Relaxed structures: Li2NbOsO6

In Li2NbOsO6, one Nb atom in 4 was replaced by Sb or Bi. All runs used one cell of 40 atoms, in which the atoms and the lattice relaxed.

Li2NbOsO6 (R-3), spin-polarized, relaxed in PBEsol (VASP):
{"group": "R-3", "cell": {"a": 5.139, "c": 13.605}, "sites": [["Li", "6c", 0, 0, 0.2761], ["Nb", "3b", 0, 0, 0.5], ["O", "18f", 0.0001, 0.6141, 0.2525], ["Os", "3a", 0, 0, 0]]}

Sb substituting for Nb in Li2NbOsO6 (R-3), 1 in 4, spin-polarized, relaxed in PBEsol (VASP):
{"group": "R-3", "cell": {"a": 10.258, "c": 13.626}, "sites": [["Li", "6c", 0, 0, 0.2831], ["Li", "18f", 0.0038, 0.4998, 0.7236], ["Nb", "9d", 0, 0.5, 0.5], ["O", "18f", 0.0008, 0.1933, 0.2519], ["O", "18f", 0.0012, 0.6926, 0.2515], ["O", "18f", 0.0137, 0.8508, 0.4113], ["O", "18f", 0.0278, 0.167, 0.9198], ["Os", "3a", 0, 0, 0], ["Os", "9e", 0, 0.5, 0], ["Sb", "3b", 0, 0, 0.5]]}

Bi substituting for Nb in Li2NbOsO6 (R-3), 1 in 4, spin-polarized, relaxed in PBEsol (VASP):
{"group": "R-3", "cell": {"a": 10.279, "c": 13.91}, "sites": [["Bi", "3b", 0, 0, 0.5], ["Li", "6c", 0, 0, 0.275], ["Li", "18f", 0.0137, 0.499, 0.72], ["Nb", "9d", 0, 0.5, 0.5], ["O", "18f", 0.0034, 0.8086, 0.7447], ["O", "18f", 0.0087, 0.8337, 0.4007], ["O", "18f", 0.0109, 0.6974, 0.2429], ["O", "18f", 0.0349, 0.1691, 0.9211], ["Os", "3a", 0, 0, 0], ["Os", "9e", 0, 0.5, 0]]}
